Relaxed structures: Al5As4Sb

Biaxial strain was applied to Al5As4Sb in the (001) plane. Positive strain is tensile. Indices refer to the conventional cell of the ordered crystal (I-4m2). The atoms and the rest of the lattice relaxed, so that the only stress is the imposed one.

Al5As4Sb (I-4m2), -1% biaxial strain in the (001) plane, relaxed in PBEsol (VASP):
{"group": "I-4m2", "cell": {"a": 4.05, "c": 29.118}, "sites": [["Al", "2b", 0, 0, 0.5], ["Al", "4e", 0, 0, 0.0967], ["Al", "4e", 0, 0, 0.3065], ["As", "4f", 0, 0.5, 0.1451], ["As", "4f", 0, 0.5, 0.5483], ["Sb", "2d", 0, 0.5, 0.75]]}

Al5As4Sb (I-4m2), -0.5% biaxial strain in the (001) plane, relaxed in PBEsol (VASP):
{"group": "I-4m2", "cell": {"a": 4.07, "c": 28.972}, "sites": [["Al", "2b", 0, 0, 0.5], ["Al", "4e", 0, 0, 0.0966], ["Al", "4e", 0, 0, 0.3065], ["As", "4f", 0, 0.5, 0.145], ["As", "4f", 0, 0.5, 0.5483], ["Sb", "2d", 0, 0.5, 0.75]]}

Al5As4Sb (I-4m2), +0.5% biaxial strain in the (001) plane, relaxed in PBEsol (VASP):
{"group": "I-4m2", "cell": {"a": 4.111, "c": 28.676}, "sites": [["Al", "2b", 0, 0, 0.5], ["Al", "4e", 0, 0, 0.0966], ["Al", "4e", 0, 0, 0.3066], ["As", "4f", 0, 0.5, 0.1449], ["As", "4f", 0, 0.5, 0.5483], ["Sb", "2d", 0, 0.5, 0.75]]}

Al5As4Sb (I-4m2), +1% biaxial strain in the (001) plane, relaxed in PBEsol (VASP):
{"group": "I-4m2", "cell": {"a": 4.132, "c": 28.524}, "sites": [["Al", "2b", 0, 0, 0.5], ["Al", "4e", 0, 0, 0.0965], ["Al", "4e", 0, 0, 0.3067], ["As", "4f", 0, 0.5, 0.1448], ["As", "4f", 0, 0.5, 0.5483], ["Sb", "2d", 0, 0.5, 0.75]]}

Al5As4Sb (I-4m2), +1% biaxial strain in the (001) plane, other dimensions held, relaxed in PBEsol (VASP):
{"group": "I-4m2", "cell": {"a": 4.132, "c": 28.825}, "sites": [["Al", "2b", 0, 0, 0.5], ["Al", "4e", 0, 0, 0.0966], ["Al", "4e", 0, 0, 0.3066], ["As", "4f", 0, 0.5, 0.1449], ["As", "4f", 0, 0.5, 0.5483], ["Sb", "2d", 0, 0.5, 0.75]]}
